Relaxed structures: HfTi3O8

In HfTi3O8, every Ti atom was replaced by V, Zr or Sn. Each began in the structure of HfTi3O8, and the atoms and the lattice relaxed within its symmetry.

HfZr3O8 (Pmm2), relaxed in PBE:
{"group": "Pmm2", "cell": {"a": 4.034, "b": 6.511, "c": 9.759}, "sites": [["Hf", "1a", 0, 0, 0.3621], ["O", "1a", 0, 0, 0.5796], ["O", "1b", 0, 0.5, 0.9191], ["O", "1c", 0.5, 0, 0.417], ["O", "1d", 0.5, 0.5, 0.0816], ["O", "2g", 0, 0.2496, 0.2509], ["O", "2h", 0.5, 0.2497, 0.7498], ["Zr", "1b", 0, 0.5, 0.1395], ["Zr", "1c", 0.5, 0, 0.6377], ["Zr", "1d", 0.5, 0.5, 0.862]]}

HfSn3O8 (Pm), relaxed in PBE:
{"group": "Pm", "cell": {"a": 5.923, "b": 3.995, "c": 9.522, "beta": 90.54}, "sites": [["Hf", "1a", 0.0555, 0, 0.3663], ["O", "1a", 0.3598, 0, 0.2963], ["O", "1a", 0.5168, 0, 0.9112], ["O", "1a", 0.8602, 0, 0.2018], ["O", "1a", 0.9986, 0, 0.5898], ["O", "1b", 0.0128, 0.5, 0.4264], ["O", "1b", 0.1251, 0.5, 0.8208], ["O", "1b", 0.4979, 0.5, 0.0761], ["O", "1b", 0.6217, 0.5, 0.6811], ["Sn", "1a", 0.5516, 0, 0.1295], ["Sn", "1b", 0.4513, 0.5, 0.8574], ["Sn", "1b", 0.9487, 0.5, 0.6433]]}

HfSn3O8 (Pm), held on the lattice of HfTi3O8, relaxed in PBE:
{"group": "Pm", "cell": {"a": 6.092, "b": 3.836, "c": 9.203, "beta": 90.75}, "sites": [["Hf", "1a", 0.0535, 0, 0.64], ["O", "1a", 0.0254, 0, 0.4047], ["O", "1a", 0.3594, 0, 0.6949], ["O", "1a", 0.5378, 0, 0.0943], ["O", "1a", 0.8644, 0, 0.8103], ["O", "1b", 0.1256, 0.5, 0.1689], ["O", "1b", 0.4759, 0.5, 0.9199], ["O", "1b", 0.6252, 0.5, 0.3283], ["O", "1b", 0.9832, 0.5, 0.5772], ["Sn", "1a", 0.5576, 0, 0.8651], ["Sn", "1b", 0.445, 0.5, 0.1484], ["Sn", "1b", 0.947, 0.5, 0.348]]}
